Crystal record: Sr2AuGa (Amm2)

This crystal was derived from Sr2AuAl (Amm2) by replacing Al by Ga.

Structure relaxed by r2SCAN in our DFT code. Relaxed separately: the hybrid HSE06 (our DFT code), PBEsol (our DFT code) and the machine-learned potential MACE-MPA-0.

Computing times, on virtual CPUs of a shared AMD EPYC server
Method | k-points | One run
r2SCAN (our DFT code) | 8×8×8 | 78 s on 1 CPU
PBEsol (our DFT code) | 8×8×8 | 48 s on 1 CPU
r2SCAN+SOC (our DFT code) | 8×8×8 | 1.8 min on 2 CPUs
mBEEF (VASP) | 8×8×8 | not given
HSE06 (our DFT code) | 7×7×7 | 66 s on 4 CPUs
MACE-MPA-0 | n/a | under 1 s on 1 CPU
One run is the wall time to compute the 4-atom cell from scratch, at fixed geometry with those k-points, plus any analysis of its bands, orbitals and charges, which differs between methods.

HSE06 tends to make a metal's bands too wide and its moments too large, so a GGA is often nearer to measurement. The density of states is a broadened average over interpolated bands, and can be 20% or more from the value at the Fermi level itself.

data_Sr2AuGa
_symmetry_space_group_name_H-M 'Amm2'
_symmetry_Int_Tables_number 38
_cell_length_a 4.603
_cell_length_b 4.775
_cell_length_c 11.123
_cell_angle_alpha 90
_cell_angle_beta 90
_cell_angle_gamma 90
loop_
_atom_site_label
_atom_site_fract_x
_atom_site_fract_y
_atom_site_fract_z
Ga1 0.5 0 0.407
Sr1 0 0 0.9981
Sr2 0.5 0 0.7093
Au1 0 0 0.2965

Property | Method and value
Formation energy (eV/atom) | r2SCAN gives −0.609, HSE06 gives −0.534, PBEsol gives −0.546, MACE-MPA-0 gives −0.570
Volume per atom (Å³) | r2SCAN gives 30.56, HSE06 gives 31.33, PBEsol gives 29.47, MACE-MPA-0 gives 30.73
Bulk modulus (GPa) | r2SCAN gives 35, HSE06 gives 31, PBEsol gives 35, MACE-MPA-0 gives 28
Density of states at E_F (states/eV per atom) | r2SCAN gives 0.77, HSE06 gives 0.67, PBEsol gives 0.80
Shear modulus (GPa) | r2SCAN gives 12, HSE06 gives 11, PBEsol gives 12, MACE-MPA-0 gives 11
Debye temperature from elasticity (K) | r2SCAN gives 152, HSE06 gives 145, PBEsol gives 150, MACE-MPA-0 gives 143
Highest phonon at Γ (cm⁻¹) | HSE06 gives 159, PBEsol gives 165, MACE-MPA-0 gives 135

It has no band gap in r2SCAN. It has none in HSE06 either.

At 0 K, PBEsol finds no imaginary vibration at the zone centre.